Magnetic moments of Ag2CrFeO4 (C2)

The starting structure is that of Li2CrFeO4 (C2), with Li replaced by Ag.

Method
VASP relaxed the atoms and the lattice in PBE+U, with PBE PAW potentials (O, Cr_pv, Fe_pv, Ag), a 520 eV cutoff, Gaussian smearing of 0.05 eV, U = 3.7 eV on Cr d, U = 5.3 eV on Fe d and 3×3×4 k-points along the computed cell's own vectors. r2SCAN was run once at that geometry, with no U, from the same starting spins. Its potential for Cr has the 3p shell in the core. The spins are collinear and spin–orbit coupling is left out, so no moment has an orbital part. An atom's moment is the part within a sphere round it, so the atoms' moments needn't add up to the cell's. In a test, such moments on V to Ni lay typically 0.2 to 0.4 μB from measured ordered moments. In a test, a search of spin orders like the one below ended with antiparallel spins for three in four known antiferromagnets, and with parallel ones for seven in eight ferromagnets.

Computing times, on virtual CPUs of a shared Intel Xeon server
Method | k-points | Work | Runs | Total CPU time
PBE+U (VASP) | 3×3×4 | 1 cell of 24 atoms, relaxed | 24 | 14 h
r2SCAN (VASP) | 3×3×4 | 1 cell of 24 atoms, fixed geometry | 1 | 81 min
A total includes any relaxation, mostly from another method's geometry, and further runs for band edges, spin states, other properties or references, whose cells and meshes can differ.

The atoms moved far, or the cell changed much in shape, as it relaxed. So its bonds may not be those of the starting structure. The PBE+U formation energy is against the pure elements, each relaxed by the same method but with no U on Cr or Fe. It includes the fitted corrections of Wang et al. (2021) that the Materials Project uses: −0.687 eV for each O, −1.999 eV for each Cr and −2.256 eV for each Fe. In a test on known compounds, such values lay typically 0.05 eV per atom from measured enthalpies, and over 0.18 in one case of ten. It doesn't show whether the crystal is stable against other compounds.

Results
Net spin moment of the 24-atom cell: PBE+U gives 2.00 μB, r2SCAN gives 2.00 μB
Formation energy: PBE+U gives −1.462 eV/atom
Volume: PBE+U gives 12.70 Å³ per atom

In PBE+U the state given has antiparallel spins that don't cancel, and a gap at the computed k-points. Its spins started with sizes of 4 μB on Cr and 5 μB on Fe. The crystal was first relaxed from a start with parallel spins, and two other patterns of signs were then tried at that geometry. The lower lay 7 meV per atom of Cr or Fe below the first state, so it was relaxed in its turn and is the one given. The first had parallel spins, with a net moment of 24.00 μB for this cell. So small a difference leaves the true order open. The relaxation kept the symmetry of the atoms and their starting spins. Any distortions of under 0.02 Å were then averaged out.

Structure
The crystal is monoclinic, C2 (No. 5), with a = 12.606 Å, b = 9.192 Å, c = 5.314 Å, β = 98.0°. These and the sites are of the conventional cell, and the computed one has 24 atoms.

Element | Site | Position | Spin moment in PBE+U (μB) | Spin moment in r2SCAN (μB)
O | 4c | 0.0818, 0.9582, 0.1962 | 0.17 | 0.20
O | 4c | 0.0813, 0.6243, 0.1948 | 0.08 | 0.10
O | 4c | 0.0814, 0.2931, 0.1926 | 0.02 | 0.01
O | 4c | 0.0815, 0.1239, 0.6920 | 0.02 | 0.01
O | 4c | 0.4187, 0.2911, 0.3080 | 0.08 | 0.10
O | 4c | 0.0813, 0.4594, 0.6949 | −0.08 | −0.10
Cr | 2a | 0, 0.4593, 0 | −2.94 | −2.86
Cr | 2b | 0, 0.6245, 1/2 | 2.94 | 2.86
Cr | 2b | 0, 0.9573, 1/2 | −2.95 | −2.86
Fe | 2a | 0, 0.7916, 0 | 4.29 | 4.12
Fe | 2a | 0, 0.1249, 0 | 4.28 | 4.10
Fe | 2b | 0, 0.2921, 1/2 | −4.29 | −4.11
Ag | 4c | 0.2501, 0.2923, 0.2502 | 0.00 | 0.00
Ag | 4c | 0.2501, 0.1235, 0.7486 | 0.01 | 0.01
Ag | 4c | 0.2497, 0.4591, 0.7493 | 0.00 | 0.00